Relaxed structures: Si3CGe2

Biaxial strain was applied to Si3CGe2 in the (0001) plane. Positive strain is tensile. Indices refer to the conventional cell of the ordered crystal (P3m1). The atoms and the rest of the lattice relaxed, so that the only stress is the imposed one.

Si3CGe2 (P3m1), +0.75% biaxial strain in the (0001) plane, relaxed in PBEsol (GPAW):
{"group": "P3m1", "cell": {"a": 3.67, "c": 9.086}, "sites": [["C", "1a", 0, 0, 0.9122], ["Ge", "1b", "1/3", "2/3", 0.2326], ["Ge", "1c", "2/3", "1/3", 0.5971], ["Si", "1a", 0, 0, 0.7027], ["Si", "1b", "1/3", "2/3", 0.9697], ["Si", "1c", "2/3", "1/3", 0.3357]]}

Si3CGe2 (P3m1), +1.5% biaxial strain in the (0001) plane, relaxed in PBEsol (GPAW):
{"group": "P3m1", "cell": {"a": 3.697, "c": 9.06}, "sites": [["C", "1a", 0, 0, 0.912], ["Ge", "1b", "1/3", "2/3", 0.2335], ["Ge", "1c", "2/3", "1/3", 0.5976], ["Si", "1a", 0, 0, 0.7019], ["Si", "1b", "1/3", "2/3", 0.9698], ["Si", "1c", "2/3", "1/3", 0.3351]]}

Si3CGe2 (P3m1), +2.25% biaxial strain in the (0001) plane, relaxed in PBEsol (GPAW):
{"group": "P3m1", "cell": {"a": 3.724, "c": 9.034}, "sites": [["C", "1a", 0, 0, 0.9117], ["Ge", "1b", "1/3", "2/3", 0.2344], ["Ge", "1c", "2/3", "1/3", 0.5982], ["Si", "1a", 0, 0, 0.7012], ["Si", "1b", "1/3", "2/3", 0.9699], ["Si", "1c", "2/3", "1/3", 0.3345]]}

Si3CGe2 (P3m1), +2.25% biaxial strain in the (0001) plane, relaxed in SCAN (VASP):
{"group": "P3m1", "cell": {"a": 3.741, "c": 8.997}, "sites": [["C", "1a", 0, 0, 0.9096], ["Ge", "1b", "1/3", "2/3", 0.2366], ["Ge", "1c", "2/3", "1/3", 0.5989], ["Si", "1a", 0, 0, 0.699], ["Si", "1b", "1/3", "2/3", 0.9714], ["Si", "1c", "2/3", "1/3", 0.3345]]}

Si3CGe2 (P3m1), +2.25% biaxial strain in the (0001) plane, other dimensions held, relaxed in PBEsol (GPAW):
{"group": "P3m1", "cell": {"a": 3.724, "c": 9.114}, "sites": [["C", "1a", 0, 0, 0.9111], ["Ge", "1b", "1/3", "2/3", 0.2341], ["Ge", "1c", "2/3", "1/3", 0.598], ["Si", "1a", 0, 0, 0.7016], ["Si", "1b", "1/3", "2/3", 0.9701], ["Si", "1c", "2/3", "1/3", 0.335]]}
